Relaxed structures: Ti3Pd

In Ti3Pd, every Pd atom was replaced by Cu or Ir. Each began in the structure of Ti3Pd, and the atoms and the lattice relaxed within its symmetry.

Ti3Pd (Pm-3n), relaxed in BEEF-vdW (VASP):
{"group": "Pm-3n", "cell": {"a": 5.074}, "sites": [["Pd", "2a", 0, 0, 0], ["Ti", "6c", 0, 0.5, 0.25]]}

Ti3Pd (Pm-3n), relaxed in WC (Quantum ESPRESSO):
{"group": "Pm-3n", "cell": {"a": 5.001}, "sites": [["Pd", "2a", 0, 0, 0], ["Ti", "6c", 0, 0.5, 0.25]]}

Ti3Pd (Pm-3n), relaxed in vdW-DF-cx (SIESTA):
{"group": "Pm-3n", "cell": {"a": 5.009}, "sites": [["Pd", "2a", 0, 0, 0], ["Ti", "6c", 0, 0.5, 0.25]]}

Ti3Cu (Pm-3n), relaxed in BEEF-vdW (VASP):
{"group": "Pm-3n", "cell": {"a": 5.005}, "sites": [["Cu", "2a", 0, 0, 0], ["Ti", "6c", 0, 0.5, 0.25]]}

Ti3Cu (Pm-3n), relaxed in WC (Quantum ESPRESSO):
{"group": "Pm-3n", "cell": {"a": 4.928}, "sites": [["Cu", "2a", 0, 0, 0], ["Ti", "6c", 0, 0.5, 0.25]]}

Ti3Cu (Pm-3n), relaxed in r2SCAN+SOC (our DFT code):
{"group": "Pm-3n", "cell": {"a": 4.971}, "sites": [["Cu", "2a", 0, 0, 0], ["Ti", "6c", 0, 0.5, 0.25]]}

Ti3Cu (Pm-3n), relaxed in HSE06 (our DFT code):
{"group": "Pm-3n", "cell": {"a": 4.977}, "sites": [["Cu", "2a", 0, 0, 0], ["Ti", "6c", 0, 0.5, 0.25]]}

Ti3Cu (Pm-3n), relaxed in vdW-DF-cx (SIESTA):
{"group": "Pm-3n", "cell": {"a": 4.943}, "sites": [["Cu", "2a", 0, 0, 0], ["Ti", "6c", 0, 0.5, 0.25]]}

Ti3Ir (Pm-3n), relaxed in BEEF-vdW (VASP):
{"group": "Pm-3n", "cell": {"a": 5.018}, "sites": [["Ir", "2a", 0, 0, 0], ["Ti", "6c", 0, 0.5, 0.25]]}

Ti3Ir (Pm-3n), relaxed in WC (Quantum ESPRESSO):
{"group": "Pm-3n", "cell": {"a": 4.963}, "sites": [["Ir", "2a", 0, 0, 0], ["Ti", "6c", 0, 0.5, 0.25]]}

Ti3Ir (Pm-3n), relaxed in vdW-DF-cx (SIESTA):
{"group": "Pm-3n", "cell": {"a": 4.969}, "sites": [["Ir", "2a", 0, 0, 0], ["Ti", "6c", 0, 0.5, 0.25]]}

Ti3Cu (Pm-3n), held on the lattice of Ti3Pd, relaxed in BEEF-vdW (VASP):
{"group": "Pm-3n", "cell": {"a": 5.073}, "sites": [["Cu", "2a", 0, 0, 0], ["Ti", "6c", 0, 0.5, 0.25]]}

Ti3Cu (Pm-3n), held on the lattice of Ti3Pd, relaxed in WC (Quantum ESPRESSO):
{"group": "Pm-3n", "cell": {"a": 5.001}, "sites": [["Cu", "2a", 0, 0, 0], ["Ti", "6c", 0, 0.5, 0.25]]}

Ti3Cu (Pm-3n), held on the lattice of Ti3Pd, relaxed in r2SCAN+SOC (our DFT code):
{"group": "Pm-3n", "cell": {"a": 5.04}, "sites": [["Cu", "2a", 0, 0, 0], ["Ti", "6c", 0, 0.5, 0.25]]}

Ti3Cu (Pm-3n), held on the lattice of Ti3Pd, relaxed in HSE06 (our DFT code):
{"group": "Pm-3n", "cell": {"a": 5.033}, "sites": [["Cu", "2a", 0, 0, 0], ["Ti", "6c", 0, 0.5, 0.25]]}

Ti3Cu (Pm-3n), held on the lattice of Ti3Pd, relaxed in vdW-DF-cx (SIESTA):
{"group": "Pm-3n", "cell": {"a": 5.009}, "sites": [["Cu", "2a", 0, 0, 0], ["Ti", "6c", 0, 0.5, 0.25]]}
